Relaxed structures: CaMg8

In CaMg8, one Mg atom in 24 (next to 1 Ca and 11 Mg) was replaced by Li, Zn or Cd. All runs used one cell of 27 atoms, in which the atoms and the lattice relaxed.

CaMg8 (I4/mmm), relaxed in r2SCAN (our DFT code):
{"group": "I4/mmm", "cell": {"a": 9.695, "c": 4.677}, "sites": [["Ca", "2a", 0, 0, 0], ["Mg", "8h", 0.1743, 0.1743, 0.5], ["Mg", "8i", 0, 0.3408, 0]]}

CaMg8 (I4/mmm), relaxed in PBEsol (our DFT code):
{"group": "I4/mmm", "cell": {"a": 9.676, "c": 4.644}, "sites": [["Ca", "2a", 0, 0, 0], ["Mg", "8h", 0.1733, 0.1733, 0.5], ["Mg", "8i", 0, 0.3398, 0]]}

CaMg8 (I4/mmm), relaxed in optPBE-vdW (VASP):
{"group": "I4/mmm", "cell": {"a": 9.741, "c": 4.679}, "sites": [["Ca", "2a", 0, 0, 0], ["Mg", "8h", 0.1736, 0.1736, 0.5], ["Mg", "8i", 0, 0.3402, 0]]}

CaMg8 (I4/mmm), relaxed in r2SCAN+D3(BJ) (our DFT code):
{"group": "I4/mmm", "cell": {"a": 9.606, "c": 4.641}, "sites": [["Ca", "2a", 0, 0, 0], ["Mg", "8h", 0.1741, 0.1741, 0.5], ["Mg", "8i", 0, 0.3406, 0]]}

CaMg8 (I4/mmm), relaxed in HSE06 (our DFT code):
{"group": "I4/mmm", "cell": {"a": 9.747, "c": 4.698}, "sites": [["Ca", "2a", 0, 0, 0], ["Mg", "8h", 0.1741, 0.1741, 0.5], ["Mg", "8i", 0, 0.3409, 0]]}

Li substituting for Mg (next to 1 Ca and 11 Mg) in CaMg8 (I4/mmm), 1 in 24, relaxed in r2SCAN (our DFT code):
{"group": "Imm2", "cell": {"a": 9.657, "b": 14.086, "c": 9.653}, "sites": [["Ca", "2a", 0, 0, 0.0053], ["Ca", "4d", 0, 0.3339, 0.9986], ["Li", "2a", 0, 0, 0.3445], ["Mg", "2a", 0, 0, 0.6591], ["Mg", "4c", 0.1592, 0.5, 0.5006], ["Mg", "4c", 0.1738, 0.5, 0.1737], ["Mg", "4c", 0.1771, 0.5, 0.825], ["Mg", "4d", 0, 0.3327, 0.6585], ["Mg", "4d", 0, 0.3335, 0.3405], ["Mg", "8e", 0.1586, 0.1658, 0.4991], ["Mg", "8e", 0.1732, 0.166, 0.8265], ["Mg", "8e", 0.1748, 0.1683, 0.1738]]}

Li substituting for Mg (next to 1 Ca and 11 Mg) in CaMg8 (I4/mmm), 1 in 24, relaxed in PBEsol (our DFT code):
{"group": "Imm2", "cell": {"a": 9.662, "b": 13.923, "c": 9.657}, "sites": [["Ca", "2a", 0, 0, 0.0035], ["Ca", "4d", 0, 0.3336, 0.999], ["Li", "2a", 0, 0, 0.3433], ["Mg", "2a", 0, 0, 0.6594], ["Mg", "4c", 0.1605, 0.5, 0.5006], ["Mg", "4c", 0.173, 0.5, 0.1727], ["Mg", "4c", 0.1761, 0.5, 0.8266], ["Mg", "4d", 0, 0.3328, 0.6599], ["Mg", "4d", 0, 0.3336, 0.3396], ["Mg", "8e", 0.1596, 0.1657, 0.4989], ["Mg", "8e", 0.1725, 0.1662, 0.8272], ["Mg", "8e", 0.1734, 0.1678, 0.1732]]}

Li substituting for Mg (next to 1 Ca and 11 Mg) in CaMg8 (I4/mmm), 1 in 24, relaxed in optPBE-vdW (VASP):
{"group": "Imm2", "cell": {"a": 9.728, "b": 14.012, "c": 9.726}, "sites": [["Ca", "2a", 0, 0, 0.0035], ["Ca", "4d", 0, 0.334, 0.9991], ["Li", "2a", 0, 0, 0.3436], ["Mg", "2a", 0, 0, 0.659], ["Mg", "4c", 0.16, 0.5, 0.5006], ["Mg", "4c", 0.1733, 0.5, 0.1734], ["Mg", "4c", 0.1766, 0.5, 0.826], ["Mg", "4d", 0, 0.3326, 0.6593], ["Mg", "4d", 0, 0.3334, 0.3401], ["Mg", "8e", 0.159, 0.1654, 0.4988], ["Mg", "8e", 0.1728, 0.1663, 0.8269], ["Mg", "8e", 0.1735, 0.1677, 0.1735]]}

Li substituting for Mg (next to 1 Ca and 11 Mg) in CaMg8 (I4/mmm), 1 in 24, relaxed in r2SCAN+D3(BJ) (our DFT code):
{"group": "Imm2", "cell": {"a": 9.562, "b": 13.997, "c": 9.561}, "sites": [["Ca", "2a", 0, 0, 0.0051], ["Ca", "4d", 0, 0.3339, 0.9989], ["Li", "2a", 0, 0, 0.344], ["Mg", "2a", 0, 0, 0.6586], ["Mg", "4c", 0.1594, 0.5, 0.5005], ["Mg", "4c", 0.1737, 0.5, 0.1739], ["Mg", "4c", 0.1772, 0.5, 0.8253], ["Mg", "4d", 0, 0.3329, 0.6587], ["Mg", "4d", 0, 0.3334, 0.3406], ["Mg", "8e", 0.1586, 0.1657, 0.499], ["Mg", "8e", 0.173, 0.1661, 0.8265], ["Mg", "8e", 0.1744, 0.1681, 0.1737]]}

Li substituting for Mg (next to 1 Ca and 11 Mg) in CaMg8 (I4/mmm), 1 in 24, relaxed in HSE06 (our DFT code):
{"group": "Imm2", "cell": {"a": 9.703, "b": 14.151, "c": 9.705}, "sites": [["Ca", "2a", 0, 0, 0.005], ["Ca", "4d", 0, 0.334, 0.9986], ["Li", "2a", 0, 0, 0.3449], ["Mg", "2a", 0, 0, 0.6588], ["Mg", "4c", 0.159, 0.5, 0.5006], ["Mg", "4c", 0.1734, 0.5, 0.1737], ["Mg", "4c", 0.1771, 0.5, 0.8252], ["Mg", "4d", 0, 0.3325, 0.6582], ["Mg", "4d", 0, 0.3334, 0.3407], ["Mg", "8e", 0.1584, 0.1656, 0.499], ["Mg", "8e", 0.173, 0.1661, 0.8267], ["Mg", "8e", 0.1744, 0.1682, 0.1737]]}

Zn substituting for Mg (next to 1 Ca and 11 Mg) in CaMg8 (I4/mmm), 1 in 24, relaxed in r2SCAN (our DFT code):
{"group": "Imm2", "cell": {"a": 9.63, "b": 14.055, "c": 9.576}, "sites": [["Ca", "2a", 0, 0, 0.0142], ["Ca", "4d", 0, 0.3364, 0.9971], ["Mg", "2a", 0, 0, 0.6569], ["Mg", "4c", 0.1589, 0.5, 0.5004], ["Mg", "4c", 0.1741, 0.5, 0.1748], ["Mg", "4c", 0.1888, 0.5, 0.8246], ["Mg", "4d", 0, 0.3328, 0.6572], ["Mg", "4d", 0, 0.3337, 0.34], ["Mg", "8e", 0.1567, 0.163, 0.4967], ["Mg", "8e", 0.1727, 0.1657, 0.8276], ["Mg", "8e", 0.1729, 0.1693, 0.1742], ["Zn", "2a", 0, 0, 0.3469]]}

Zn substituting for Mg (next to 1 Ca and 11 Mg) in CaMg8 (I4/mmm), 1 in 24, relaxed in PBEsol (our DFT code):
{"group": "Imm2", "cell": {"a": 9.591, "b": 13.999, "c": 9.542}, "sites": [["Ca", "2a", 0, 0, 0.0132], ["Ca", "4d", 0, 0.3361, 0.9975], ["Mg", "2a", 0, 0, 0.6573], ["Mg", "4c", 0.1598, 0.5, 0.5005], ["Mg", "4c", 0.1731, 0.5, 0.1737], ["Mg", "4c", 0.1867, 0.5, 0.8258], ["Mg", "4d", 0, 0.3328, 0.6584], ["Mg", "4d", 0, 0.3337, 0.3393], ["Mg", "8e", 0.1576, 0.1631, 0.4967], ["Mg", "8e", 0.1715, 0.1687, 0.1736], ["Mg", "8e", 0.1717, 0.1659, 0.8284], ["Zn", "2a", 0, 0, 0.3448]]}

Zn substituting for Mg (next to 1 Ca and 11 Mg) in CaMg8 (I4/mmm), 1 in 24, relaxed in optPBE-vdW (VASP):
{"group": "Imm2", "cell": {"a": 9.674, "b": 14.097, "c": 9.619}, "sites": [["Ca", "2a", 0, 0, 0.0149], ["Ca", "4d", 0, 0.3362, 0.9966], ["Mg", "2a", 0, 0, 0.6594], ["Mg", "4c", 0.1594, 0.5, 0.5003], ["Mg", "4c", 0.1735, 0.5, 0.1736], ["Mg", "4c", 0.1867, 0.5, 0.8246], ["Mg", "4d", 0, 0.3326, 0.6574], ["Mg", "4d", 0, 0.3336, 0.3393], ["Mg", "8e", 0.1575, 0.1634, 0.4971], ["Mg", "8e", 0.1717, 0.1654, 0.8284], ["Mg", "8e", 0.173, 0.1699, 0.1733], ["Zn", "2a", 0, 0, 0.3469]]}

Zn substituting for Mg (next to 1 Ca and 11 Mg) in CaMg8 (I4/mmm), 1 in 24, relaxed in r2SCAN+D3(BJ) (our DFT code):
{"group": "Imm2", "cell": {"a": 9.538, "b": 13.942, "c": 9.489}, "sites": [["Ca", "2a", 0, 0, 0.0131], ["Ca", "4d", 0, 0.336, 0.9975], ["Mg", "2a", 0, 0, 0.6567], ["Mg", "4c", 0.1589, 0.5, 0.5004], ["Mg", "4c", 0.1736, 0.5, 0.1746], ["Mg", "4c", 0.1872, 0.5, 0.8251], ["Mg", "4d", 0, 0.3327, 0.6575], ["Mg", "4d", 0, 0.3336, 0.3401], ["Mg", "8e", 0.1569, 0.1631, 0.4967], ["Mg", "8e", 0.1725, 0.1686, 0.1743], ["Mg", "8e", 0.1727, 0.1658, 0.8275], ["Zn", "2a", 0, 0, 0.3462]]}

Zn substituting for Mg (next to 1 Ca and 11 Mg) in CaMg8 (I4/mmm), 1 in 24, relaxed in HSE06 (our DFT code):
{"group": "Imm2", "cell": {"a": 9.684, "b": 14.144, "c": 9.628}, "sites": [["Ca", "2a", 0, 0, 0.0127], ["Ca", "4d", 0, 0.336, 0.9972], ["Mg", "2a", 0, 0, 0.6576], ["Mg", "4c", 0.1586, 0.5, 0.5003], ["Mg", "4c", 0.1737, 0.5, 0.1744], ["Mg", "4c", 0.1869, 0.5, 0.8249], ["Mg", "4d", 0, 0.3326, 0.6569], ["Mg", "4d", 0, 0.3333, 0.3402], ["Mg", "8e", 0.1569, 0.1633, 0.4971], ["Mg", "8e", 0.1727, 0.1657, 0.8276], ["Mg", "8e", 0.1729, 0.169, 0.174], ["Zn", "2a", 0, 0, 0.347]]}

Cd substituting for Mg (next to 1 Ca and 11 Mg) in CaMg8 (I4/mmm), 1 in 24, relaxed in r2SCAN (our DFT code):
{"group": "Imm2", "cell": {"a": 9.67, "b": 14.054, "c": 9.634}, "sites": [["Ca", "2a", 0, 0, 0.0045], ["Ca", "4d", 0, 0.3346, 0.9996], ["Cd", "2a", 0, 0, 0.3404], ["Mg", "2a", 0, 0, 0.658], ["Mg", "4c", 0.1588, 0.5, 0.5002], ["Mg", "4c", 0.1742, 0.5, 0.1751], ["Mg", "4c", 0.1794, 0.5, 0.826], ["Mg", "4d", 0, 0.3332, 0.6588], ["Mg", "4d", 0, 0.3334, 0.341], ["Mg", "8e", 0.1583, 0.1653, 0.4985], ["Mg", "8e", 0.1735, 0.1674, 0.1739], ["Mg", "8e", 0.1738, 0.1667, 0.8265]]}

Cd substituting for Mg (next to 1 Ca and 11 Mg) in CaMg8 (I4/mmm), 1 in 24, relaxed in PBEsol (our DFT code):
{"group": "Imm2", "cell": {"a": 9.639, "b": 13.979, "c": 9.599}, "sites": [["Ca", "2a", 0, 0, 0.0043], ["Ca", "4d", 0, 0.3346, 0.9997], ["Cd", "2a", 0, 0, 0.3396], ["Mg", "2a", 0, 0, 0.6585], ["Mg", "4c", 0.1598, 0.5, 0.5003], ["Mg", "4c", 0.1732, 0.5, 0.174], ["Mg", "4c", 0.1783, 0.5, 0.8272], ["Mg", "4d", 0, 0.3331, 0.6598], ["Mg", "4d", 0, 0.3333, 0.3402], ["Mg", "8e", 0.1592, 0.165, 0.4983], ["Mg", "8e", 0.1722, 0.167, 0.1732], ["Mg", "8e", 0.1728, 0.1667, 0.8274]]}

Cd substituting for Mg (next to 1 Ca and 11 Mg) in CaMg8 (I4/mmm), 1 in 24, relaxed in optPBE-vdW (VASP):
{"group": "Imm2", "cell": {"a": 9.724, "b": 14.084, "c": 9.673}, "sites": [["Ca", "2a", 0, 0, 0.0047], ["Ca", "4d", 0, 0.3345, 0.9994], ["Cd", "2a", 0, 0, 0.3406], ["Mg", "2a", 0, 0, 0.6599], ["Mg", "4c", 0.1594, 0.5, 0.5002], ["Mg", "4c", 0.1737, 0.5, 0.1737], ["Mg", "4c", 0.1774, 0.5, 0.8264], ["Mg", "4d", 0, 0.3331, 0.659], ["Mg", "4d", 0, 0.3333, 0.3403], ["Mg", "8e", 0.1592, 0.1658, 0.4989], ["Mg", "8e", 0.1731, 0.1664, 0.8272], ["Mg", "8e", 0.1735, 0.1677, 0.1731]]}

Cd substituting for Mg (next to 1 Ca and 11 Mg) in CaMg8 (I4/mmm), 1 in 24, relaxed in r2SCAN+D3(BJ) (our DFT code):
{"group": "Imm2", "cell": {"a": 9.583, "b": 13.946, "c": 9.543}, "sites": [["Ca", "2a", 0, 0, 0.0043], ["Ca", "4d", 0, 0.3344, 0.9998], ["Cd", "2a", 0, 0, 0.3403], ["Mg", "2a", 0, 0, 0.658], ["Mg", "4c", 0.1588, 0.5, 0.5003], ["Mg", "4c", 0.1738, 0.5, 0.1746], ["Mg", "4c", 0.1784, 0.5, 0.8263], ["Mg", "4d", 0, 0.333, 0.6589], ["Mg", "4d", 0, 0.3334, 0.3409], ["Mg", "8e", 0.1585, 0.1652, 0.4984], ["Mg", "8e", 0.1734, 0.1672, 0.174], ["Mg", "8e", 0.1738, 0.1666, 0.8266]]}

Cd substituting for Mg (next to 1 Ca and 11 Mg) in CaMg8 (I4/mmm), 1 in 24, relaxed in HSE06 (our DFT code):
{"group": "Imm2", "cell": {"a": 9.73, "b": 14.128, "c": 9.681}, "sites": [["Ca", "2a", 0, 0, 0.004], ["Ca", "4d", 0, 0.3345, 0.9996], ["Cd", "2a", 0, 0, 0.3407], ["Mg", "2a", 0, 0, 0.6583], ["Mg", "4c", 0.1585, 0.5, 0.5004], ["Mg", "4c", 0.1742, 0.5, 0.1745], ["Mg", "4c", 0.1785, 0.5, 0.8264], ["Mg", "4d", 0, 0.3331, 0.6586], ["Mg", "4d", 0, 0.3333, 0.3412], ["Mg", "8e", 0.1583, 0.1655, 0.4985], ["Mg", "8e", 0.1737, 0.1673, 0.1737], ["Mg", "8e", 0.1738, 0.1666, 0.8267]]}
